Relaxed structures: SrInB2O6

In SrInB2O6, one B atom in 8 was replaced by Al, Si or Ge. All runs used one cell of 40 atoms, in which the atoms and the lattice relaxed.

Al substituting for B in SrInB2O6 (R-3), 1 in 8, relaxed in r2SCAN:
{"group": "R3", "cell": {"a": 9.947, "c": 17.354}, "sites": [["Al", "3a", 0, 0, 0.1797], ["B", "3a", 0, 0, 0.7563], ["B", "9b", 0.0058, 0.5144, 0.2395], ["B", "9b", 0.0137, 0.5262, 0.7683], ["In", "3a", 0, 0, 0.4999], ["In", "9b", 0.0203, 0.4971, 0.4988], ["O", "9b", 0.0213, 0.8348, 0.5717], ["O", "9b", 0.0255, 0.6675, 0.7581], ["O", "9b", 0.0374, 0.1809, 0.1126], ["O", "9b", 0.0447, 0.3401, 0.5751], ["O", "9b", 0.1411, 0.0064, 0.7568], ["O", "9b", 0.1478, 0.6847, 0.5773], ["O", "9b", 0.1671, 0.1145, 0.2414], ["O", "9b", 0.1875, 0.4605, 0.0937], ["Sr", "3a", 0, 0, 0.9957], ["Sr", "9b", 0.034, 0.5166, 0.9964]]}

Al substituting for B in SrInB2O6 (R-3), 1 in 8, relaxed in PBEsol:
{"group": "R3", "cell": {"a": 9.933, "c": 17.289}, "sites": [["Al", "3a", 0, 0, 0.6801], ["B", "3a", 0, 0, 0.2563], ["B", "9b", 0.0059, 0.5143, 0.7393], ["B", "9b", 0.0131, 0.5258, 0.2684], ["In", "3a", 0, 0, 0.9999], ["In", "9b", 0.0206, 0.4977, 0.999], ["O", "9b", 0.0197, 0.8333, 0.0716], ["O", "9b", 0.0234, 0.6671, 0.2582], ["O", "9b", 0.0375, 0.1806, 0.6123], ["O", "9b", 0.0423, 0.3373, 0.0746], ["O", "9b", 0.142, 0.007, 0.2565], ["O", "9b", 0.1501, 0.6855, 0.0778], ["O", "9b", 0.1677, 0.1147, 0.7423], ["O", "9b", 0.1868, 0.4612, 0.5931], ["Sr", "3a", 0, 0, 0.496], ["Sr", "9b", 0.0343, 0.5168, 0.4962]]}

Si substituting for B in SrInB2O6 (R-3), 1 in 8, relaxed in r2SCAN:
{"group": "R3", "cell": {"a": 9.932, "c": 17.315}, "sites": [["B", "3a", 0, 0, 0.7557], ["B", "9b", 0.0041, 0.5109, 0.2397], ["B", "9b", 0.0175, 0.5288, 0.7691], ["In", "3a", 0, 0, 0.499], ["In", "9b", 0.0215, 0.499, 0.4991], ["O", "9b", 0.0241, 0.8364, 0.5708], ["O", "9b", 0.028, 0.6687, 0.7566], ["O", "9b", 0.0364, 0.1751, 0.1156], ["O", "9b", 0.0425, 0.3413, 0.5763], ["O", "9b", 0.1413, 0.0066, 0.7561], ["O", "9b", 0.1509, 0.6864, 0.5771], ["O", "9b", 0.162, 0.1184, 0.2363], ["O", "9b", 0.1833, 0.4557, 0.0939], ["Si", "3a", 0, 0, 0.1869], ["Sr", "3a", 0, 0, 0.9969], ["Sr", "9b", 0.0309, 0.517, 0.9966]]}

Si substituting for B in SrInB2O6 (R-3), 1 in 8, relaxed in PBEsol:
{"group": "R3", "cell": {"a": 9.918, "c": 17.248}, "sites": [["B", "3a", 0, 0, 0.2557], ["B", "9b", 0.0046, 0.5113, 0.7395], ["B", "9b", 0.0171, 0.5287, 0.2692], ["In", "3a", 0, 0, 0.9988], ["In", "9b", 0.0221, 0.4994, 0.9994], ["O", "9b", 0.022, 0.8347, 0.0707], ["O", "9b", 0.0262, 0.6687, 0.2568], ["O", "9b", 0.0364, 0.1742, 0.6154], ["O", "9b", 0.0406, 0.3389, 0.0759], ["O", "9b", 0.1424, 0.0074, 0.2559], ["O", "9b", 0.1522, 0.6867, 0.0778], ["O", "9b", 0.1623, 0.1184, 0.7372], ["O", "9b", 0.1822, 0.4558, 0.5932], ["Si", "3a", 0, 0, 0.6861], ["Sr", "3a", 0, 0, 0.4968], ["Sr", "9b", 0.0309, 0.5168, 0.4965]]}

Ge substituting for B in SrInB2O6 (R-3), 1 in 8, relaxed in r2SCAN:
{"group": "R3", "cell": {"a": 10.0, "c": 17.292}, "sites": [["B", "3a", 0, 0, 0.2555], ["B", "9b", 0.0046, 0.5109, 0.7394], ["B", "9b", 0.0133, 0.525, 0.2682], ["Ge", "3a", 0, 0, 0.6887], ["In", "3a", 0, 0, 0.0001], ["In", "9b", 0.0225, 0.5009, 0.9986], ["O", "9b", 0.0011, 0.6939, 0.5904], ["O", "9b", 0.0252, 0.8371, 0.0718], ["O", "9b", 0.0354, 0.1825, 0.6123], ["O", "9b", 0.0432, 0.3411, 0.075], ["O", "9b", 0.1396, 0.0049, 0.2559], ["O", "9b", 0.1528, 0.6886, 0.0764], ["O", "9b", 0.1726, 0.1238, 0.7403], ["O", "9b", 0.1866, 0.4603, 0.5942], ["Sr", "3a", 0, 0, 0.497], ["Sr", "9b", 0.0295, 0.5143, 0.497]]}

Ge substituting for B in SrInB2O6 (R-3), 1 in 8, relaxed in PBEsol:
{"group": "R3", "cell": {"a": 9.988, "c": 17.221}, "sites": [["B", "3a", 0, 0, 0.7555], ["B", "9b", 0.0049, 0.511, 0.2392], ["B", "9b", 0.0126, 0.5246, 0.7683], ["Ge", "3a", 0, 0, 0.1884], ["In", "3a", 0, 0, 0.5], ["In", "9b", 0.0229, 0.5013, 0.4989], ["O", "9b", 0.0015, 0.6922, 0.0906], ["O", "9b", 0.0234, 0.8356, 0.5718], ["O", "9b", 0.0352, 0.1821, 0.1118], ["O", "9b", 0.0412, 0.3388, 0.5746], ["O", "9b", 0.1405, 0.0056, 0.7556], ["O", "9b", 0.1543, 0.689, 0.577], ["O", "9b", 0.1732, 0.1242, 0.2413], ["O", "9b", 0.1855, 0.4608, 0.0936], ["Sr", "3a", 0, 0, 0.997], ["Sr", "9b", 0.0292, 0.5139, 0.9969]]}
